Relaxed structures: Ag3Cd

In Ag3Cd, a fraction x of the Ag atoms was replaced by Pd. Every composition used one cell of 8 atoms with 6 of these sites, and the atoms and the lattice relaxed.

Ag2PdCd (P4/mmm), relaxed in r2SCAN (VASP):
{"group": "P4/mmm", "cell": {"a": 4.048, "c": 4.184}, "sites": [["Ag", "2e", 0, 0.5, 0.5], ["Cd", "1a", 0, 0, 0], ["Pd", "1c", 0.5, 0.5, 0]]}

Ag2PdCd (P4/mmm), relaxed in PBEsol (VASP):
{"group": "P4/mmm", "cell": {"a": 4.01, "c": 4.122}, "sites": [["Ag", "2e", 0, 0.5, 0.5], ["Cd", "1a", 0, 0, 0], ["Pd", "1c", 0.5, 0.5, 0]]}

Ag3Pd3Cd2 (Fmmm), relaxed in PBEsol (VASP):
{"group": "Fmmm", "cell": {"a": 7.701, "b": 8.105, "c": 8.353}, "sites": [["Ag", "4a", 0, 0, 0], ["Ag", "8e", 0.25, 0.25, 0], ["Cd", "8d", 0.25, 0, 0.25], ["Pd", "4b", 0, 0, 0.5], ["Pd", "8c", 0, 0.25, 0.25]]}

AgPd5Cd2 (I4/mmm), relaxed in PBEsol (VASP):
{"group": "I4/mmm", "cell": {"a": 5.75, "c": 7.631}, "sites": [["Ag", "2b", 0, 0, 0.5], ["Cd", "4c", 0, 0.5, 0], ["Pd", "2a", 0, 0, 0], ["Pd", "8f", 0.25, 0.25, 0.25]]}
